Relaxed structures: TiB2

In TiB2, every Ti atom was replaced by V, Zr or Ta. Each began in the structure of TiB2, and the atoms and the lattice relaxed within its symmetry.

ZrB2 (P6/mmm), held on the lattice of TiB2, relaxed in PBEsol (our DFT code):
{"group": "P6/mmm", "cell": {"a": 3.017, "c": 3.185}, "sites": [["B", "2d", "1/3", "2/3", 0.5], ["Zr", "1a", 0, 0, 0]]}

ZrB2 (P6/mmm), held on the lattice of TiB2, relaxed in PBE (GPAW):
{"group": "P6/mmm", "cell": {"a": 3.033, "c": 3.227}, "sites": [["B", "2d", "1/3", "2/3", 0.5], ["Zr", "1a", 0, 0, 0]]}

ZrB2 (P6/mmm), held on the lattice of TiB2, relaxed in r2SCAN (our DFT code):
{"group": "P6/mmm", "cell": {"a": 3.025, "c": 3.223}, "sites": [["B", "2d", "1/3", "2/3", 0.5], ["Zr", "1a", 0, 0, 0]]}
